Crystal record: AlGaS2 (Cm)

AlGaS2 was derived from GaTe (C2/m) by replacing 50% of the Ga by Al in an ordered pattern, then replacing Te by S.

r2SCAN+D3(BJ): meta-GGA DFT (our DFT code), gave the structure
HSE06+D3(BJ): hybrid DFT (our DFT code), relaxed for itself
rVV10: plane-wave DFT (our DFT code), relaxed for itself
PET-OMat-S+D3(BJ): machine-learned potential, relaxed for itself

Computing times, on virtual CPUs of a shared AMD EPYC server
Method | k-points | One run
r2SCAN+D3(BJ) (our DFT code) | 6×6×3 | 1.9 min on 1 CPU
rVV10 (our DFT code) | 6×6×3 | 49 s on 1 CPU
r2SCAN+rVV10 (VASP) | 6×6×3 | not given
DD-PBE0 (VASP) | 3×3×2 | not given
HSE06+D3(BJ) (our DFT code) | 4×4×2 | 2.5 min on 1 CPU
PET-OMat-S+D3(BJ) | n/a | under 1 s on 1 CPU
One run is the wall time to compute the 12-atom cell from scratch, at fixed geometry with those k-points, plus any analysis of its bands, orbitals and charges, which differs between methods. One run of DD-PBE0 (VASP) leaves out the run for its permittivity. Semilocal runs correct the energies, forces and stresses of HSE06+D3(BJ) (our DFT code) for a coarse k-mesh, and a single run's time leaves them out.

The formation energy's elemental references include the S8 molecule. HSE06+D3(BJ) (our DFT code): In tests on layered crystals, this functional made a layer's own lattice about 1% too small, and put the layers about 3% too close. The HSE06+D3(BJ) k-mesh is coarse, which can put its gap about 0.05 eV off.

data_AlGaS2
_symmetry_space_group_name_H-M 'Cm'
_symmetry_Int_Tables_number 8
_cell_length_a 16.051
_cell_length_b 3.585
_cell_length_c 9.465
_cell_angle_alpha 90
_cell_angle_beta 104.98
_cell_angle_gamma 90
loop_
_atom_site_label
_atom_site_fract_x
_atom_site_fract_y
_atom_site_fract_z
Al1 0.9286 0 0.9011
Ga1 0.0677 0 0.092
Al2 0.756 0 0.2891
Al3 0.2436 0 0.7106
Ga2 0.6449 0 0.425
Ga3 0.3542 0 0.574
S1 0.9487 0 0.6699
S2 0.052 0 0.3338
S3 0.6534 0 0.6808
S4 0.3476 0 0.3223
S5 0.6599 0 0.0664
S6 0.3435 0 0.9349

At 0 K, r2SCAN+D3(BJ) finds no imaginary vibration at the zone centre.

Property | r2SCAN+D3(BJ) | HSE06+D3(BJ) | rVV10 | PET-OMat-S+D3(BJ)
Band gap (eV) | 2.13 | 2.44 | 1.64 | n/a
Formation energy (eV/atom) | −0.932 | −0.928 | −0.873 | −0.808
Volume per atom (Å³) | 21.92 | 21.00 | 22.48 | 21.63
Bulk modulus (GPa) | n/a | 35 | 31 | 28
Harmonic-mean electron mass (m_e) | 0.719 | 0.736 | 0.343 | n/a
Harmonic-mean hole mass (m_e) | 1.34 | 0.98 | 1.27 | n/a